Relaxed structures: AgAlO2

Superlattices of AgAlO2 and CuAlO2 were built with (0001) interfaces. Each has n planes of Ag and then n of Cu, and n was varied. Each stands free: its atoms and lattice relaxed, so the two kinds of layer share one in-plane lattice. The two pure crystals are given unstrained, in the same structure.

CuAgAl2O4 (P-6m2), 1 + 1 superlattice, relaxed in r2SCAN (VASP):
{"group": "P-6m2", "cell": {"a": 2.863, "c": 11.783}, "sites": [["Ag", "1d", "1/3", "2/3", 0.5], ["Al", "2i", "2/3", "1/3", 0.2397], ["Cu", "1a", 0, 0, 0], ["O", "2g", 0, 0, 0.1583], ["O", "2h", "1/3", "2/3", 0.3208]]}

CuAgAl2O4 (P-6m2), 1 + 1 superlattice, relaxed in PBEsol (VASP):
{"group": "P-6m2", "cell": {"a": 2.868, "c": 11.731}, "sites": [["Ag", "1d", "1/3", "2/3", 0.5], ["Al", "2i", "2/3", "1/3", 0.2401], ["Cu", "1a", 0, 0, 0], ["O", "2g", 0, 0, 0.1581], ["O", "2h", "1/3", "2/3", 0.3219]]}

CuAgAl2O4 (P-3m1), 2 + 2 superlattice, relaxed in PBEsol (VASP):
{"group": "P-3m1", "cell": {"a": 2.868, "c": 23.461}, "sites": [["Ag", "2d", "1/3", "2/3", 0.37], ["Al", "1a", 0, 0, 0], ["Al", "1b", 0, 0, 0.5], ["Al", "2c", 0, 0, 0.2401], ["Cu", "2d", "1/3", "2/3", 0.88], ["O", "2d", "1/3", "2/3", 0.281], ["O", "2d", "1/3", "2/3", 0.459], ["O", "2d", "1/3", "2/3", 0.8009], ["O", "2d", "1/3", "2/3", 0.959]]}
